Relaxed structures: PtSnS

Films of PtSnS with (001) faces were cut to different thicknesses. Each has the bulk's composition, and bare surfaces. Indices refer to the conventional cell of the ordered crystal (P213). The in-plane lattice was held at the bulk's, and all atoms relaxed.

PtSnS (P213), relaxed in PBEsol (VASP):
{"group": "P2_13", "cell": {"a": 6.111}, "sites": [["Pt", "4a", 0.0142, 0.0142, 0.0142], ["S", "4a", 0.119, 0.881, 0.381], ["Sn", "4a", 0.1213, 0.6213, 0.8787]]}

The (001) surface of PtSnS (P213), 6.1 Å film, relaxed in PBEsol (VASP):
12
Lattice="6.1109 0 0 0 6.1109 0 0 0 17.5383" pbc="T T F"
S 1.126 3.846 6.644
S 4.181 5.32 6.644
Pt 3.302 3.243 7.255
Pt 0.246 5.924 7.255
Sn 2.58 0.8 7.689
Sn 5.636 2.256 7.689
Sn 3.531 3.855 9.849
Sn 0.475 5.311 9.849
Pt 2.809 0.187 10.284
Pt 5.865 2.868 10.284
S 4.985 0.791 10.894
S 1.93 2.264 10.894

The (001) surface of PtSnS (P213), 9.2 Å film, relaxed in PBEsol (VASP):
18
Lattice="6.1109 0 0 0 6.1109 0 0 0 20.5938" pbc="T T F"
S 3.951 4.74 6.574
Sn 5.298 1.534 7.057
Pt 0.054 5.297 7.101
Pt 3.055 2.713 7.323
Sn 2.317 0.238 7.704
S 0.831 3.286 7.843
S 5.186 0.836 9.689
Sn 3.705 3.807 9.689
Pt 3.002 0.091 10.302
Pt 6.058 2.965 10.292
S 2.131 2.219 10.905
Sn 0.649 5.36 10.905
S 3.887 5.88 12.751
Sn 5.373 2.818 12.89
Pt 6.11 0.343 13.271
Sn 2.243 1.522 13.536
Pt 3.109 3.87 13.493
S 0.895 4.427 14.019

The (001) surface of PtSnS (P213), 12.2 Å film, relaxed in PBEsol (VASP):
24
Lattice="6.1109 0 0 0 6.1109 0 0 0 23.6493" pbc="T T F"
Sn 5.302 2.08 6.588
S 3.853 5.223 6.653
Pt 3.023 3.117 7.271
Pt 6.017 5.883 7.528
Sn 2.325 0.685 7.9
S 0.763 3.717 7.863
S 5.356 0.846 9.568
Sn 3.825 3.946 9.612
Pt 0.097 3.053 10.192
Pt 3.112 0.217 10.394
S 2.32 2.43 10.981
Sn 0.723 5.47 11.021
Sn 5.388 2.414 12.629
S 3.791 5.485 12.669
Pt 2.999 3.272 13.255
Pt 6.014 6.109 13.457
Sn 2.286 0.891 14.037
S 0.754 3.902 14.081
Sn 3.786 3.74 15.75
S 5.348 0.661 15.787
Pt 0.094 2.828 16.122
Pt 3.088 0.062 16.378
S 2.258 2.167 16.997
Sn 0.809 5.135 17.061
